Relaxed structures: TaRu2Rh

One point defect at a time was put into TaRu2Rh: Ta-on-Rh antisite; Ta vacancy; Rh-on-Ta antisite. The perfect cell has 32 atoms. Its lattice was held, and the atoms relaxed.

TaRu2Rh (P4/mmm), relaxed in r2SCAN+rVV10:
{"group": "P4/mmm", "cell": {"a": 3.844, "c": 3.884}, "sites": [["Rh", "1c", 0.5, 0.5, 0], ["Ru", "2e", 0, 0.5, 0.5], ["Ta", "1a", 0, 0, 0]]}

A neutral Ta-on-Rh antisite in TaRu2Rh (P4/mmm), 32-atom cell, relaxed in r2SCAN:
{"group": "I4/mmm", "cell": {"a": 10.9, "c": 7.796}, "sites": [["Rh", "2b", 0, 0, 0.5], ["Rh", "4c", 0, 0.5, 0], ["Rh", "8h", 0.2497, 0.2497, 0.5], ["Ru", "16k", 0.1248, 0.3752, 0.25], ["Ru", "16m", 0.1262, 0.1262, 0.2446], ["Ta", "2a", 0, 0, 0], ["Ta", "8i", 0, 0.2624, 0], ["Ta", "8j", 0, 0.2483, 0.5]]}

A neutral Ta-on-Rh antisite in TaRu2Rh (P4/mmm), 32-atom cell, relaxed in PBEsol:
{"group": "I4/mmm", "cell": {"a": 10.855, "c": 7.754}, "sites": [["Rh", "2b", 0, 0, 0.5], ["Rh", "4c", 0, 0.5, 0], ["Rh", "8h", 0.2498, 0.2498, 0.5], ["Ru", "16k", 0.1249, 0.3751, 0.25], ["Ru", "16m", 0.1261, 0.1261, 0.2454], ["Ta", "2a", 0, 0, 0], ["Ta", "8i", 0, 0.2617, 0], ["Ta", "8j", 0, 0.2484, 0.5]]}

A neutral Ta vacancy in TaRu2Rh (P4/mmm), 32-atom cell, relaxed in r2SCAN:
{"group": "I4/mmm", "cell": {"a": 10.9, "c": 7.796}, "sites": [["Rh", "8i", 0, 0.2489, 0], ["Rh", "8j", 0, 0.2492, 0.5], ["Ru", "16k", 0.1248, 0.3752, 0.25], ["Ru", "16m", 0.1208, 0.1208, 0.2439], ["Ta", "2b", 0, 0, 0.5], ["Ta", "4c", 0, 0.5, 0], ["Ta", "8h", 0.2466, 0.2466, 0.5]]}

A neutral Ta vacancy in TaRu2Rh (P4/mmm), 32-atom cell, relaxed in PBEsol:
{"group": "I4/mmm", "cell": {"a": 10.855, "c": 7.754}, "sites": [["Rh", "8i", 0, 0.2487, 0], ["Rh", "8j", 0, 0.2492, 0.5], ["Ru", "16k", 0.1249, 0.3751, 0.25], ["Ru", "16m", 0.121, 0.121, 0.2439], ["Ta", "2b", 0, 0, 0.5], ["Ta", "4c", 0, 0.5, 0], ["Ta", "8h", 0.2468, 0.2468, 0.5]]}

A neutral Rh-on-Ta antisite in TaRu2Rh (P4/mmm), 32-atom cell, relaxed in r2SCAN:
{"group": "I4/mmm", "cell": {"a": 10.9, "c": 7.796}, "sites": [["Rh", "2a", 0, 0, 0], ["Rh", "8i", 0, 0.247, 0], ["Rh", "8j", 0, 0.2487, 0.5], ["Ru", "16k", 0.1254, 0.3746, 0.25], ["Ru", "16m", 0.1226, 0.1226, 0.2461], ["Ta", "2b", 0, 0, 0.5], ["Ta", "4c", 0, 0.5, 0], ["Ta", "8h", 0.2485, 0.2485, 0.5]]}

A neutral Rh-on-Ta antisite in TaRu2Rh (P4/mmm), 32-atom cell, relaxed in PBEsol:
{"group": "I4/mmm", "cell": {"a": 10.855, "c": 7.754}, "sites": [["Rh", "2a", 0, 0, 0], ["Rh", "8i", 0, 0.2471, 0], ["Rh", "8j", 0, 0.2488, 0.5], ["Ru", "16k", 0.1254, 0.3746, 0.25], ["Ru", "16m", 0.1227, 0.1227, 0.2462], ["Ta", "2b", 0, 0, 0.5], ["Ta", "4c", 0, 0.5, 0], ["Ta", "8h", 0.2487, 0.2487, 0.5]]}

A neutral Rh-on-Ta antisite in TaRu2Rh (P4/mmm), 32-atom cell, relaxed in r2SCAN+rVV10:
{"group": "I4/mmm", "cell": {"a": 10.872, "c": 7.768}, "sites": [["Rh", "2a", 0, 0, 0], ["Rh", "8i", 0, 0.247, 0], ["Rh", "8j", 0, 0.2487, 0.5], ["Ru", "16k", 0.1255, 0.3745, 0.25], ["Ru", "16m", 0.1227, 0.1227, 0.2462], ["Ta", "2b", 0, 0, 0.5], ["Ta", "4c", 0, 0.5, 0], ["Ta", "8h", 0.2485, 0.2485, 0.5]]}
